Relaxed structures: BaMnGe

Biaxial strain was applied to BaMnGe in the (100) plane. Positive strain is tensile. The atoms and the rest of the lattice relaxed, so that the only stress is the imposed one.

BaMnGe (P4/nmm), spin-polarized, relaxed in r2SCAN (doubtful: this method may have relaxed the cell to another structure than the given one):
{"group": "P4/nmm", "origin": 2, "cell": {"a": 4.373, "c": 10.071}, "sites": [["Ba", "2c", 0.25, 0.25, 0.711], ["Ge", "2c", 0.25, 0.25, 0.1402], ["Mn", "2a", 0.25, 0.75, 0]]}

BaMnGe (P4/nmm), spin-polarized, relaxed in r2SCAN+rVV10 (doubtful: this method may have relaxed the cell to another structure than the given one):
{"group": "P4/nmm", "origin": 2, "cell": {"a": 4.339, "c": 9.934}, "sites": [["Ba", "2c", 0.25, 0.25, 0.7064], ["Ge", "2c", 0.25, 0.25, 0.1426], ["Mn", "2a", 0.25, 0.75, 0]]}

BaMnGe (P4/nmm), -1% biaxial strain in the (100) plane, spin-polarized, relaxed in r2SCAN (doubtful: this method may have relaxed the cell to another structure than the given one):
{"group": "Pmmn", "origin": 2, "cell": {"a": 4.33, "b": 4.374, "c": 9.97}, "sites": [["Ba", "2b", 0.25, 0.75, 0.2925], ["Ge", "2b", 0.25, 0.75, 0.8579], ["Mn", "2a", 0.25, 0.25, 0.9994]]}

BaMnGe (P4/nmm), -1% biaxial strain in the (100) plane, spin-polarized, relaxed in PBEsol (doubtful: this method may have relaxed the cell to another structure than the given one):
{"group": "Pmmn", "origin": 2, "cell": {"a": 3.965, "b": 4.023, "c": 10.033}, "sites": [["Ba", "2b", 0.25, 0.75, 0.3016], ["Ge", "2b", 0.25, 0.75, 0.8643], ["Mn", "2a", 0.25, 0.25, 0.9987]]}

BaMnGe (P4/nmm), -1% biaxial strain in the (100) plane, spin-polarized, relaxed in r2SCAN+rVV10 (doubtful: this method may have relaxed the cell to another structure than the given one):
{"group": "Pmmn", "origin": 2, "cell": {"a": 4.295, "b": 4.342, "c": 9.834}, "sites": [["Ba", "2b", 0.25, 0.75, 0.2969], ["Ge", "2b", 0.25, 0.75, 0.8554], ["Mn", "2a", 0.25, 0.25, 0.9993]]}

BaMnGe (P4/nmm), -2% biaxial strain in the (100) plane, spin-polarized, relaxed in r2SCAN (doubtful: this method may have relaxed the cell to another structure than the given one):
{"group": "Pmmn", "origin": 2, "cell": {"a": 4.286, "b": 4.377, "c": 9.87}, "sites": [["Ba", "2b", 0.25, 0.75, 0.2958], ["Ge", "2b", 0.25, 0.75, 0.8559], ["Mn", "2a", 0.25, 0.25, 0.9986]]}

BaMnGe (P4/nmm), -2% biaxial strain in the (100) plane, spin-polarized, relaxed in PBEsol (doubtful: this method may have relaxed the cell to another structure than the given one):
{"group": "Pmmn", "origin": 2, "cell": {"a": 3.925, "b": 4.043, "c": 9.931}, "sites": [["Ba", "2b", 0.25, 0.75, 0.3045], ["Ge", "2b", 0.25, 0.75, 0.8625], ["Mn", "2a", 0.25, 0.25, 0.9974]]}

BaMnGe (P4/nmm), -2% biaxial strain in the (100) plane, spin-polarized, relaxed in r2SCAN+rVV10 (doubtful: this method may have relaxed the cell to another structure than the given one):
{"group": "Pmmn", "origin": 2, "cell": {"a": 4.252, "b": 4.35, "c": 9.735}, "sites": [["Ba", "2b", 0.25, 0.75, 0.3], ["Ge", "2b", 0.25, 0.75, 0.8535], ["Mn", "2a", 0.25, 0.25, 0.9984]]}

BaMnGe (P4/nmm), -3% biaxial strain in the (100) plane, spin-polarized, relaxed in r2SCAN (doubtful: this method may have relaxed the cell to another structure than the given one):
{"group": "Pmmn", "origin": 2, "cell": {"a": 4.242, "b": 4.385, "c": 9.769}, "sites": [["Ba", "2b", 0.25, 0.75, 0.2992], ["Ge", "2b", 0.25, 0.75, 0.8538], ["Mn", "2a", 0.25, 0.25, 0.9977]]}

BaMnGe (P4/nmm), -3% biaxial strain in the (100) plane, spin-polarized, relaxed in PBEsol (doubtful: this method may have relaxed the cell to another structure than the given one):
{"group": "Pmmn", "origin": 2, "cell": {"a": 3.885, "b": 4.063, "c": 9.83}, "sites": [["Ba", "2b", 0.25, 0.75, 0.3072], ["Ge", "2b", 0.25, 0.75, 0.8607], ["Mn", "2a", 0.25, 0.25, 0.996]]}

BaMnGe (P4/nmm), -3% biaxial strain in the (100) plane, spin-polarized, relaxed in r2SCAN+rVV10 (doubtful: this method may have relaxed the cell to another structure than the given one):
{"group": "Pmmn", "origin": 2, "cell": {"a": 4.208, "b": 4.361, "c": 9.635}, "sites": [["Ba", "2b", 0.25, 0.75, 0.303], ["Ge", "2b", 0.25, 0.75, 0.8516], ["Mn", "2a", 0.25, 0.25, 0.9974]]}

BaMnGe (P4/nmm), -3% biaxial strain in the (100) plane, other dimensions held, spin-polarized, relaxed in r2SCAN (doubtful: this method may have relaxed the cell to another structure than the given one):
{"group": "Pmmn", "origin": 2, "cell": {"a": 4.242, "b": 4.373, "c": 9.769}, "sites": [["Ba", "2b", 0.25, 0.75, 0.2994], ["Ge", "2b", 0.25, 0.75, 0.8537], ["Mn", "2a", 0.25, 0.25, 0.9978]]}

BaMnGe (P4/nmm), -3% biaxial strain in the (100) plane, other dimensions held, spin-polarized, relaxed in PBEsol (doubtful: this method may have relaxed the cell to another structure than the given one):
{"group": "Pmmn", "origin": 2, "cell": {"a": 3.885, "b": 4.005, "c": 9.83}, "sites": [["Ba", "2b", 0.25, 0.75, 0.3094], ["Ge", "2b", 0.25, 0.75, 0.8593], ["Mn", "2a", 0.25, 0.25, 0.9973]]}

BaMnGe (P4/nmm), -3% biaxial strain in the (100) plane, other dimensions held, spin-polarized, relaxed in r2SCAN+rVV10 (doubtful: this method may have relaxed the cell to another structure than the given one):
{"group": "Pmmn", "origin": 2, "cell": {"a": 4.208, "b": 4.339, "c": 9.635}, "sites": [["Ba", "2b", 0.25, 0.75, 0.3036], ["Ge", "2b", 0.25, 0.75, 0.8513], ["Mn", "2a", 0.25, 0.25, 0.9977]]}
